Relaxed structures: MgSe

In MgSe, one Mg atom in 16 was replaced by Ti, V or Pt. All runs used one cell of 32 atoms, in which the atoms and the lattice relaxed.

Ti substituting for Mg in MgSe (Fm-3m), 1 in 16, spin-polarized, relaxed in r2SCAN (VASP):
{"group": "Im-3m", "cell": {"a": 10.924}, "sites": [["Mg", "6b", 0, 0, 0.5], ["Mg", "24h", 0, 0.2499, 0.2499], ["Se", "8c", 0.25, 0.25, 0.25], ["Se", "12d", 0, 0.25, 0.5], ["Se", "12e", 0, 0, 0.2496], ["Ti", "2a", 0, 0, 0]]}

Ti substituting for Mg in MgSe (Fm-3m), 1 in 16, spin-polarized, relaxed in PBEsol (VASP):
{"group": "Im-3m", "cell": {"a": 10.883}, "sites": [["Mg", "6b", 0, 0, 0.5], ["Mg", "24h", 0, 0.2498, 0.2498], ["Se", "8c", 0.25, 0.25, 0.25], ["Se", "12d", 0, 0.25, 0.5], ["Se", "12e", 0, 0, 0.2467], ["Ti", "2a", 0, 0, 0]]}

Ti substituting for Mg in MgSe (Fm-3m), 1 in 16, spin-polarized, relaxed in SOGGA (VASP):
{"group": "Im-3m", "cell": {"a": 10.848}, "sites": [["Mg", "6b", 0, 0, 0.5], ["Mg", "24h", 0, 0.2498, 0.2498], ["Se", "8c", 0.25, 0.25, 0.25], ["Se", "12d", 0, 0.25, 0.5], ["Se", "12e", 0, 0, 0.2465], ["Ti", "2a", 0, 0, 0]]}

V substituting for Mg in MgSe (Fm-3m), 1 in 16, spin-polarized, relaxed in r2SCAN (VASP):
{"group": "Im-3m", "cell": {"a": 10.911}, "sites": [["Mg", "6b", 0, 0, 0.5], ["Mg", "24h", 0, 0.2495, 0.2495], ["Se", "8c", 0.25, 0.25, 0.25], ["Se", "12d", 0, 0.25, 0.5], ["Se", "12e", 0, 0, 0.2474], ["V", "2a", 0, 0, 0]]}

V substituting for Mg in MgSe (Fm-3m), 1 in 16, spin-polarized, relaxed in PBEsol (VASP):
{"group": "Im-3m", "cell": {"a": 10.864}, "sites": [["Mg", "6b", 0, 0, 0.5], ["Mg", "24h", 0, 0.2492, 0.2492], ["Se", "8c", 0.25, 0.25, 0.25], ["Se", "12d", 0, 0.25, 0.5], ["Se", "12e", 0, 0, 0.2445], ["V", "2a", 0, 0, 0]]}

V substituting for Mg in MgSe (Fm-3m), 1 in 16, spin-polarized, relaxed in SOGGA (VASP):
{"group": "Im-3m", "cell": {"a": 10.829}, "sites": [["Mg", "6b", 0, 0, 0.5], ["Mg", "24h", 0, 0.2491, 0.2491], ["Se", "8c", 0.25, 0.25, 0.25], ["Se", "12d", 0, 0.25, 0.5], ["Se", "12e", 0, 0, 0.2442], ["V", "2a", 0, 0, 0]]}

Pt substituting for Mg in MgSe (Fm-3m), 1 in 16, relaxed in r2SCAN (VASP):
{"group": "Fmm2", "cell": {"a": 11.156, "b": 15.339, "c": 15.339}, "sites": [["Mg", "4a", 0, 0, 0.2506], ["Mg", "4a", 0, 0, 0.5008], ["Mg", "4a", 0, 0, 0.7508], ["Mg", "8c", 0, 0.2499, 0.0007], ["Mg", "8c", 0, 0.25, 0.7508], ["Mg", "16e", 0.2493, 0.1232, 0.3775], ["Mg", "16e", 0.2494, 0.1232, 0.6239], ["Pt", "4a", 0, 0, 0.0007], ["Se", "8b", 0.25, 0.25, 0.0007], ["Se", "8b", 0.25, 0.25, 0.2507], ["Se", "8c", 0, 0.1156, 0.1163], ["Se", "8c", 0, 0.1156, 0.8851], ["Se", "8c", 0, 0.1301, 0.3706], ["Se", "8c", 0, 0.1301, 0.6309], ["Se", "8d", 0.2253, 0, 0.5007], ["Se", "8d", 0.25, 0, 0.2507]]}

Pt substituting for Mg in MgSe (Fm-3m), 1 in 16, relaxed in PBEsol (VASP):
{"group": "Fmm2", "cell": {"a": 11.077, "b": 15.309, "c": 15.309}, "sites": [["Mg", "4a", 0, 0, 0.2496], ["Mg", "4a", 0, 0, 0.4996], ["Mg", "4a", 0, 0, 0.7496], ["Mg", "8c", 0, 0.25, 0.4996], ["Mg", "8c", 0, 0.25, 0.7496], ["Mg", "16e", 0.2499, 0.1233, 0.3763], ["Mg", "16e", 0.2499, 0.1233, 0.6229], ["Pt", "4a", 0, 0, 0.9996], ["Se", "8b", 0.25, 0.25, 0.2496], ["Se", "8b", 0.25, 0.25, 0.4996], ["Se", "8c", 0, 0.1151, 0.1147], ["Se", "8c", 0, 0.1151, 0.8845], ["Se", "8c", 0, 0.13, 0.6296], ["Se", "8c", 0, 0.13, 0.3696], ["Se", "8d", 0.2279, 0, 0.4996], ["Se", "8d", 0.25, 0, 0.2496]]}

Pt substituting for Mg in MgSe (Fm-3m), 1 in 16, relaxed in SOGGA (VASP):
{"group": "Fmm2", "cell": {"a": 11.029, "b": 15.264, "c": 15.264}, "sites": [["Mg", "4a", 0, 0, 0.2508], ["Mg", "4a", 0, 0, 0.5007], ["Mg", "4a", 0, 0, 0.7506], ["Mg", "8c", 0, 0.2499, 0.5007], ["Mg", "8c", 0, 0.25, 0.7508], ["Mg", "16e", 0.25, 0.1233, 0.124], ["Mg", "16e", 0.25, 0.1233, 0.8774], ["Pt", "4a", 0, 0, 0.0007], ["Se", "8b", 0.25, 0.25, 0.0007], ["Se", "8b", 0.25, 0.25, 0.2507], ["Se", "8c", 0, 0.1151, 0.1158], ["Se", "8c", 0, 0.1151, 0.8856], ["Se", "8c", 0, 0.1297, 0.371], ["Se", "8c", 0, 0.1297, 0.6304], ["Se", "8d", 0.2291, 0, 0.5007], ["Se", "8d", 0.25, 0, 0.7507]]}
